Relaxed structures: La5Sb3

In La5Sb3, one La atom in 20 (8-fold site) was replaced by Sr, Y or Zr. All runs used one cell of 32 atoms, in which the atoms and the lattice relaxed.

Sr substituting for La (8-fold site) in La5Sb3 (P63/mcm), 1 in 20, relaxed in r2SCAN:
{"group": "P312", "cell": {"a": 9.576, "c": 13.429}, "sites": [["La", "1b", 0, 0, 0.5], ["La", "1e", "2/3", "1/3", 0], ["La", "1f", "2/3", "1/3", 0.5], ["La", "2g", 0, 0, 0.2558], ["La", "2i", "2/3", "1/3", 0.2498], ["La", "6l", 0.0777, 0.4107, 0.3756], ["La", "6l", 0.0791, 0.4145, 0.8735], ["Sb", "6l", 0.3322, 0.0493, 0.127], ["Sb", "6l", 0.3338, 0.0491, 0.6248], ["Sr", "1a", 0, 0, 0]]}

Sr substituting for La (8-fold site) in La5Sb3 (P63/mcm), 1 in 20, relaxed in PBE:
{"group": "P312", "cell": {"a": 9.564, "c": 13.411}, "sites": [["La", "1b", 0, 0, 0.5], ["La", "1e", "2/3", "1/3", 0], ["La", "1f", "2/3", "1/3", 0.5], ["La", "2g", 0, 0, 0.2548], ["La", "2i", "2/3", "1/3", 0.2503], ["La", "6l", 0.0774, 0.4107, 0.3755], ["La", "6l", 0.0789, 0.4139, 0.8736], ["Sb", "6l", 0.3331, 0.0507, 0.1271], ["Sb", "6l", 0.3334, 0.0501, 0.6247], ["Sr", "1a", 0, 0, 0]]}

Y substituting for La (8-fold site) in La5Sb3 (P63/mcm), 1 in 20, relaxed in r2SCAN:
{"group": "P312", "cell": {"a": 9.55, "c": 13.336}, "sites": [["La", "1b", 0, 0, 0.5], ["La", "1e", "2/3", "1/3", 0], ["La", "1f", "2/3", "1/3", 0.5], ["La", "2g", 0, 0, 0.2512], ["La", "2i", "2/3", "1/3", 0.2483], ["La", "6l", 0.0782, 0.4136, 0.8753], ["La", "6l", 0.0785, 0.4114, 0.3745], ["Sb", "6l", 0.3271, 0.0485, 0.1221], ["Sb", "6l", 0.334, 0.0498, 0.6254], ["Y", "1a", 0, 0, 0]]}

Y substituting for La (8-fold site) in La5Sb3 (P63/mcm), 1 in 20, relaxed in PBE:
{"group": "P312", "cell": {"a": 9.538, "c": 13.314}, "sites": [["La", "1b", 0, 0, 0.5], ["La", "1e", "2/3", "1/3", 0], ["La", "1f", "2/3", "1/3", 0.5], ["La", "2g", 0, 0, 0.2507], ["La", "2i", "2/3", "1/3", 0.2486], ["La", "6l", 0.0779, 0.4132, 0.8753], ["La", "6l", 0.078, 0.4109, 0.3744], ["Sb", "6l", 0.3277, 0.0498, 0.1221], ["Sb", "6l", 0.3338, 0.0508, 0.6254], ["Y", "1a", 0, 0, 0]]}

Zr substituting for La (8-fold site) in La5Sb3 (P63/mcm), 1 in 20, relaxed in r2SCAN:
{"group": "P312", "cell": {"a": 9.538, "c": 13.238}, "sites": [["La", "1b", 0, 0, 0.5], ["La", "1e", "2/3", "1/3", 0], ["La", "1f", "2/3", "1/3", 0.5], ["La", "2g", 0, 0, 0.2425], ["La", "2i", "2/3", "1/3", 0.2481], ["La", "6l", 0.0766, 0.4107, 0.877], ["La", "6l", 0.0788, 0.4123, 0.3736], ["Sb", "6l", 0.3254, 0.0482, 0.1189], ["Sb", "6l", 0.3327, 0.0495, 0.6259], ["Zr", "1a", 0, 0, 0]]}

Zr substituting for La (8-fold site) in La5Sb3 (P63/mcm), 1 in 20, relaxed in PBE:
{"group": "P312", "cell": {"a": 9.522, "c": 13.22}, "sites": [["La", "1b", 0, 0, 0.5], ["La", "1e", "2/3", "1/3", 0], ["La", "1f", "2/3", "1/3", 0.5], ["La", "2g", 0, 0, 0.2436], ["La", "2i", "2/3", "1/3", 0.2479], ["La", "6l", 0.0765, 0.4112, 0.8768], ["La", "6l", 0.0783, 0.4115, 0.3737], ["Sb", "6l", 0.3247, 0.0494, 0.1184], ["Sb", "6l", 0.3331, 0.0508, 0.626], ["Zr", "1a", 0, 0, 0]]}
